Relaxed structures: Ca3SiO

In Ca3SiO, one Si atom in 8 was replaced by P or Bi. All runs used one cell of 40 atoms, in which the atoms and the lattice relaxed.

Ca3SiO (Imma), relaxed in r2SCAN (our DFT code):
{"group": "Imma", "cell": {"a": 6.636, "b": 9.387, "c": 6.66}, "sites": [["Ca", "4e", 0, 0.25, 0.9635], ["Ca", "8g", 0.25, 0.0186, 0.25], ["O", "4a", 0, 0, 0], ["Si", "4e", 0, 0.25, 0.4992]]}

Ca3SiO (Imma), relaxed in N12 (VASP):
{"group": "Imma", "cell": {"a": 6.525, "b": 9.222, "c": 6.535}, "sites": [["Ca", "4e", 0, 0.25, 0.9779], ["Ca", "8g", 0.25, 0.011, 0.25], ["O", "4a", 0, 0, 0], ["Si", "4e", 0, 0.25, 0.4998]]}

Ca3SiO (Imma), relaxed in r2SCAN+D3(BJ)-ATM (our DFT code):
{"group": "Imma", "cell": {"a": 6.606, "b": 9.343, "c": 6.629}, "sites": [["Ca", "4e", 0, 0.25, 0.9649], ["Ca", "8g", 0.25, 0.0178, 0.25], ["O", "4a", 0, 0, 0], ["Si", "4e", 0, 0.25, 0.4993]]}

P substituting for Si in Ca3SiO (Imma), 1 in 8, relaxed in r2SCAN (our DFT code):
{"group": "Fmm2", "cell": {"a": 13.244, "b": 18.721, "c": 13.3}, "sites": [["Ca", "4a", 0, 0, 0.1447], ["Ca", "4a", 0, 0, 0.6481], ["Ca", "8b", 0.25, 0.25, 0.3945], ["Ca", "8c", 0, 0.2498, 0.6054], ["Ca", "8d", 0.2473, 0, 0.8555], ["Ca", "16e", 0.1249, 0.1353, 0.7499], ["Ca", "16e", 0.125, 0.1155, 0.0002], ["Ca", "16e", 0.1252, 0.1153, 0.5001], ["Ca", "16e", 0.1263, 0.1362, 0.2487], ["O", "8c", 0, 0.1242, 0.624], ["O", "8c", 0, 0.1245, 0.1263], ["O", "16e", 0.249, 0.1244, 0.3749], ["P", "4a", 0, 0, 0.376], ["Si", "4a", 0, 0, 0.8766], ["Si", "8b", 0.25, 0.25, 0.125], ["Si", "8c", 0, 0.2487, 0.3742], ["Si", "8d", 0.2497, 0, 0.6249]]}

P substituting for Si in Ca3SiO (Imma), 1 in 8, relaxed in PBEsol (our DFT code):
{"group": "Fmm2", "cell": {"a": 13.14, "b": 18.565, "c": 13.195}, "sites": [["Ca", "4a", 0, 0, 0.145], ["Ca", "4a", 0, 0, 0.6482], ["Ca", "8b", 0.25, 0.25, 0.3947], ["Ca", "8c", 0, 0.2498, 0.6052], ["Ca", "8d", 0.2475, 0, 0.8553], ["Ca", "16e", 0.125, 0.1354, 0.7499], ["Ca", "16e", 0.125, 0.1153, 0.0002], ["Ca", "16e", 0.1252, 0.115, 0.5], ["Ca", "16e", 0.1262, 0.1363, 0.2488], ["O", "8c", 0, 0.1242, 0.624], ["O", "8c", 0, 0.1245, 0.1263], ["O", "16e", 0.249, 0.1244, 0.3749], ["P", "4a", 0, 0, 0.3759], ["Si", "4a", 0, 0, 0.8767], ["Si", "8b", 0.25, 0.25, 0.1251], ["Si", "8c", 0, 0.2488, 0.3742], ["Si", "8d", 0.2496, 0, 0.6248]]}

P substituting for Si in Ca3SiO (Imma), 1 in 8, relaxed in N12 (VASP):
{"group": "Fmm2", "cell": {"a": 13.027, "b": 18.406, "c": 13.071}, "sites": [["Ca", "4a", 0, 0, 0.1404], ["Ca", "4a", 0, 0, 0.6456], ["Ca", "8b", 0.25, 0.25, 0.3913], ["Ca", "8c", 0, 0.2497, 0.6086], ["Ca", "8d", 0.2468, 0, 0.8586], ["Ca", "16e", 0.1249, 0.1338, 0.7501], ["Ca", "16e", 0.1249, 0.1174, 0], ["Ca", "16e", 0.1255, 0.1171, 0.5004], ["Ca", "16e", 0.1263, 0.1345, 0.2487], ["O", "8c", 0, 0.1242, 0.6241], ["O", "8c", 0, 0.1246, 0.1261], ["O", "16e", 0.2491, 0.1244, 0.3749], ["P", "4a", 0, 0, 0.375], ["Si", "4a", 0, 0, 0.8767], ["Si", "8b", 0.25, 0.25, 0.1248], ["Si", "8c", 0, 0.249, 0.3745], ["Si", "8d", 0.2497, 0, 0.625]]}

P substituting for Si in Ca3SiO (Imma), 1 in 8, relaxed in r2SCAN+D3(BJ)-ATM (our DFT code):
{"group": "Fmm2", "cell": {"a": 13.183, "b": 18.635, "c": 13.237}, "sites": [["Ca", "4a", 0, 0, 0.1439], ["Ca", "4a", 0, 0, 0.6475], ["Ca", "8b", 0.25, 0.25, 0.3939], ["Ca", "8c", 0, 0.2498, 0.6061], ["Ca", "8d", 0.2474, 0, 0.8562], ["Ca", "16e", 0.125, 0.1349, 0.75], ["Ca", "16e", 0.125, 0.1158, 0.0002], ["Ca", "16e", 0.1252, 0.1156, 0.5001], ["Ca", "16e", 0.1263, 0.1358, 0.2488], ["O", "8c", 0, 0.1242, 0.624], ["O", "8c", 0, 0.1245, 0.1263], ["O", "16e", 0.249, 0.1244, 0.3749], ["P", "4a", 0, 0, 0.3758], ["Si", "4a", 0, 0, 0.8766], ["Si", "8b", 0.25, 0.25, 0.125], ["Si", "8c", 0, 0.2487, 0.3743], ["Si", "8d", 0.2497, 0, 0.6249]]}

P substituting for Si in Ca3SiO (Imma), 1 in 8, relaxed in HSE06 (our DFT code):
{"group": "Fmm2", "cell": {"a": 13.264, "b": 18.748, "c": 13.314}, "sites": [["Ca", "4a", 0, 0, 0.1442], ["Ca", "4a", 0, 0, 0.6478], ["Ca", "8b", 0.25, 0.25, 0.3942], ["Ca", "8c", 0, 0.2498, 0.6058], ["Ca", "8d", 0.2472, 0, 0.8559], ["Ca", "16e", 0.125, 0.1351, 0.7499], ["Ca", "16e", 0.125, 0.1156, 0.0002], ["Ca", "16e", 0.1252, 0.1155, 0.5001], ["Ca", "16e", 0.1263, 0.1361, 0.2487], ["O", "8c", 0, 0.1241, 0.6239], ["O", "8c", 0, 0.1245, 0.1264], ["O", "16e", 0.2489, 0.1243, 0.3748], ["P", "4a", 0, 0, 0.3759], ["Si", "4a", 0, 0, 0.8766], ["Si", "8b", 0.25, 0.25, 0.125], ["Si", "8c", 0, 0.2487, 0.3743], ["Si", "8d", 0.2497, 0, 0.625]]}

Bi substituting for Si in Ca3SiO (Imma), 1 in 8, relaxed in r2SCAN (our DFT code):
{"group": "Fmm2", "cell": {"a": 13.323, "b": 18.828, "c": 13.343}, "sites": [["Bi", "4a", 0, 0, 0.3747], ["Ca", "4a", 0, 0, 0.1267], ["Ca", "4a", 0, 0, 0.6418], ["Ca", "8b", 0.25, 0.25, 0.3864], ["Ca", "8c", 0, 0.2498, 0.1129], ["Ca", "8d", 0.2426, 0, 0.8632], ["Ca", "16e", 0.124, 0.1325, 0.751], ["Ca", "16e", 0.1244, 0.1206, 0.9993], ["Ca", "16e", 0.1276, 0.1326, 0.2474], ["Ca", "16e", 0.1289, 0.1221, 0.504], ["O", "8c", 0, 0.1251, 0.1247], ["O", "8c", 0, 0.1252, 0.6254], ["O", "16e", 0.2497, 0.1251, 0.875], ["Si", "4a", 0, 0, 0.8763], ["Si", "8b", 0.25, 0.25, 0.1245], ["Si", "8c", 0, 0.2491, 0.375], ["Si", "8d", 0.2498, 0, 0.1248]]}

Bi substituting for Si in Ca3SiO (Imma), 1 in 8, relaxed in PBEsol (our DFT code):
{"group": "Fmm2", "cell": {"a": 13.216, "b": 18.672, "c": 13.237}, "sites": [["Bi", "4a", 0, 0, 0.3747], ["Ca", "4a", 0, 0, 0.1271], ["Ca", "4a", 0, 0, 0.642], ["Ca", "8b", 0.25, 0.25, 0.3868], ["Ca", "8c", 0, 0.2498, 0.1125], ["Ca", "8d", 0.2427, 0, 0.8628], ["Ca", "16e", 0.124, 0.1327, 0.751], ["Ca", "16e", 0.1244, 0.1203, 0.9993], ["Ca", "16e", 0.1275, 0.1327, 0.2475], ["Ca", "16e", 0.1289, 0.1219, 0.504], ["O", "8c", 0, 0.1251, 0.1247], ["O", "8c", 0, 0.1252, 0.6254], ["O", "16e", 0.2497, 0.1251, 0.875], ["Si", "4a", 0, 0, 0.8764], ["Si", "8b", 0.25, 0.25, 0.1246], ["Si", "8c", 0, 0.2491, 0.375], ["Si", "8d", 0.2498, 0, 0.1248]]}

Bi substituting for Si in Ca3SiO (Imma), 1 in 8, relaxed in N12 (VASP):
{"group": "Fmm2", "cell": {"a": 13.115, "b": 18.53, "c": 13.117}, "sites": [["Bi", "4a", 0, 0, 0.3749], ["Ca", "4a", 0, 0, 0.1193], ["Ca", "4a", 0, 0, 0.6361], ["Ca", "8b", 0.25, 0.25, 0.3787], ["Ca", "8c", 0, 0.2499, 0.1211], ["Ca", "8d", 0.2416, 0, 0.8713], ["Ca", "16e", 0.124, 0.1285, 0.751], ["Ca", "16e", 0.1241, 0.1248, 0.9991], ["Ca", "16e", 0.1286, 0.1294, 0.2465], ["Ca", "16e", 0.129, 0.1262, 0.504], ["O", "8c", 0, 0.1252, 0.1246], ["O", "8c", 0, 0.1252, 0.6254], ["O", "16e", 0.2496, 0.1252, 0.875], ["Si", "4a", 0, 0, 0.8753], ["Si", "8b", 0.25, 0.25, 0.1248], ["Si", "8c", 0, 0.2492, 0.375], ["Si", "8d", 0.2499, 0, 0.1249]]}

Bi substituting for Si in Ca3SiO (Imma), 1 in 8, relaxed in r2SCAN+D3(BJ)-ATM (our DFT code):
{"group": "Fmm2", "cell": {"a": 13.261, "b": 18.741, "c": 13.278}, "sites": [["Bi", "4a", 0, 0, 0.3748], ["Ca", "4a", 0, 0, 0.1257], ["Ca", "4a", 0, 0, 0.6407], ["Ca", "8b", 0.25, 0.25, 0.3851], ["Ca", "8c", 0, 0.2499, 0.1143], ["Ca", "8d", 0.2426, 0, 0.8645], ["Ca", "16e", 0.1241, 0.1318, 0.7509], ["Ca", "16e", 0.1244, 0.1212, 0.9993], ["Ca", "16e", 0.1276, 0.132, 0.2474], ["Ca", "16e", 0.1288, 0.1227, 0.5039], ["O", "8c", 0, 0.1251, 0.1247], ["O", "8c", 0, 0.1251, 0.6253], ["O", "16e", 0.2498, 0.1251, 0.875], ["Si", "4a", 0, 0, 0.8762], ["Si", "8b", 0.25, 0.25, 0.1246], ["Si", "8c", 0, 0.2491, 0.375], ["Si", "8d", 0.2499, 0, 0.1249]]}

Bi substituting for Si in Ca3SiO (Imma), 1 in 8, relaxed in HSE06 (our DFT code):
{"group": "Fmm2", "cell": {"a": 13.343, "b": 18.856, "c": 13.358}, "sites": [["Bi", "4a", 0, 0, 0.3747], ["Ca", "4a", 0, 0, 0.1257], ["Ca", "4a", 0, 0, 0.6409], ["Ca", "8b", 0.25, 0.25, 0.3851], ["Ca", "8c", 0, 0.2498, 0.1142], ["Ca", "8d", 0.2425, 0, 0.8645], ["Ca", "16e", 0.1241, 0.1319, 0.7509], ["Ca", "16e", 0.1244, 0.1212, 0.9993], ["Ca", "16e", 0.1277, 0.132, 0.2473], ["Ca", "16e", 0.1288, 0.1227, 0.5039], ["O", "8c", 0, 0.1251, 0.1246], ["O", "8c", 0, 0.1252, 0.6254], ["O", "16e", 0.2497, 0.1251, 0.875], ["Si", "4a", 0, 0, 0.8762], ["Si", "8b", 0.25, 0.25, 0.1245], ["Si", "8c", 0, 0.249, 0.375], ["Si", "8d", 0.2499, 0, 0.1249]]}
